AgAlB4 (P6/mmm)

AgAlB4 was modelled from MgAlB4 (P6/mmm) by replacing Mg by Ag.

How was it computed?
Structure relaxed by r2SCAN in our DFT code. Also run on that structure: RPA@r2SCAN (VASP). Relaxed separately: PBEsol (our DFT code) and the machine-learned potential MACE-MPA-0.

Computing times, on virtual CPUs of a shared AMD EPYC server
Method | k-points | One run
r2SCAN (our DFT code) | 13×13×5 | 11 s on 1 CPU
r2SCAN (VASP) | 13×13×5 | not given
PBEsol (our DFT code) | 13×13×5 | 10 s on 1 CPU
TM (VASP) | 13×13×5 | not given
r2SCAN (our DFT code, second run) | 13×13×5 | 8.3 s on 1 CPU
HSE06 (our DFT code) | 11×11×4 | 26 s on 2 CPUs
RPA@r2SCAN (VASP) | n/a | not given
MACE-MPA-0 | n/a | under 1 s on 1 CPU
One run is the wall time to compute the 6-atom cell from scratch, at fixed geometry with those k-points, plus any analysis of its bands, orbitals and charges, which differs between methods. The RPA's time for a cell covers about twenty starts of its program, on the primitive cell and several k-meshes, which count as one run.

A machine-learned potential finds that this structure, once disturbed, distorts and gains at least 64 meV per atom. The RPA's numerical error is about 5 meV per atom in a crystal with a clear gap and 15 in one without, or at times three times that, so it doesn't resolve smaller differences. The density of states is a broadened average over interpolated bands, and can be 20% or more from the value at the Fermi level itself.

Where are the atoms?
The crystal is hexagonal (P6/mmm). Its primitive cell in fractional coordinates:
a, b, c = 3.024, 3.024, 7.162 Å; α, β, γ = 90°, 90°, 120°
B 0.3333 0.6667 0.2867
B 0.6667 0.3333 0.7133
B 0.6667 0.3333 0.2867
B 0.3333 0.6667 0.7133
Ag 0 0 0
Al 0 0 0.5

What is known of its stability?
At 0 K, PBEsol finds it unstable against strain. In r2SCAN it is unstable against its elements.

What does the calculation predict?
Property | r2SCAN | PBEsol | RPA@r2SCAN | MACE-MPA-0
Formation energy (eV/atom) | 0.152 | 0.146 | 0.147 | 0.144
Volume per atom (Å³) | 9.45 | 9.25 | n/a | 9.01
Density of states at E_F (states/eV per atom) | 0.14 | 0.14 | n/a | n/a
Highest phonon at Γ (cm⁻¹) | n/a | 818 | n/a | 663

It has no band gap in r2SCAN, and the states at the Fermi level are mainly B p. It has none in HSE06 either.